Relaxed structures: Sc4In4Te7Se

In Sc4In4Te7Se, every In atom was replaced by Li, Ag, Au or Tl. Each began in the structure of Sc4In4Te7Se, and the atoms and the lattice relaxed within its symmetry.

Sc4In4Te7Se (R3m), relaxed in PBEsol (VASP):
{"group": "R3m", "cell": {"a": 8.124, "c": 24.052}, "sites": [["In", "3a", 0, 0, 0.166], ["In", "9b", 0.0285, 0.5143, 0.1672], ["Sc", "3a", 0, 0, 0.001], ["Sc", "9b", 0.0133, 0.5067, 0.0016], ["Se", "3a", 0, 0, 0.395], ["Te", "3a", 0, 0, 0.6039], ["Te", "9b", 0.0014, 0.5007, 0.406], ["Te", "9b", 0.004, 0.502, 0.5949]]}

Sc4Ag4Te7Se (R3m), held on the lattice of Sc4In4Te7Se, relaxed in PBEsol (VASP):
{"group": "R3m", "cell": {"a": 8.124, "c": 24.055}, "sites": [["Ag", "3a", 0, 0, 0.86], ["Ag", "9b", 0.2029, 0.4057, 0.1835], ["Sc", "3a", 0, 0, 0.9885], ["Sc", "9b", 0.1707, 0.3415, 0.3268], ["Se", "3a", 0, 0, 0.6037], ["Te", "3a", 0, 0, 0.4225], ["Te", "9b", 0.1701, 0.3401, 0.7269], ["Te", "9b", 0.1749, 0.3498, 0.9129]]}
